Computed properties of Ga2SbI (P-6m2)

Ga2SbI was modelled from Ga2SbCl (P-6m2; itself made from GaSe by substitution) by replacing Cl by I.

How was it computed?
rev-vdW-DF2: plane-wave DFT (VASP), gave the structure

Computing times, on virtual CPUs of a shared server
Method | k-points | One run
rev-vdW-DF2 (VASP) | 11×11×2 | not given
r2SCAN (GPAW) | 11×11×2 | 3.7 min on 8 CPUs
One run is the wall time to compute the 8-atom cell from scratch, at fixed geometry with those k-points, plus any analysis of its bands, orbitals and charges, which differs between methods.

A machine-learned potential finds that this structure, once disturbed, distorts and gains at least 104 meV per atom. The density of states is a broadened average over interpolated bands, and can be 20% or more from the value at the Fermi level itself. The formation energy's elemental references include the I2 molecule.

What does the calculation predict?
Method | Formation energy (eV/atom) | Volume per atom (Å³) | Density of states at E_F (states/eV per atom)
rev-vdW-DF2 | −0.114 | 34.04 | 0.35

It has no band gap in rev-vdW-DF2, and the states at the Fermi level are mainly Sb p and Ga p. Local-orbital LDA in the program SIESTA disagrees on the volume per atom, giving 31.24 Å³.

Where are the atoms?
The crystal is hexagonal, P-6m2 (No. 187), with a = 4.065 Å, c = 19.030 Å. Its sites are I 2i (2/3, 1/3, 0.1927); Ga 2g (0, 0, 0.0964), 2i (2/3, 1/3, 0.4335); Sb 2h (1/3, 2/3, 0.3647).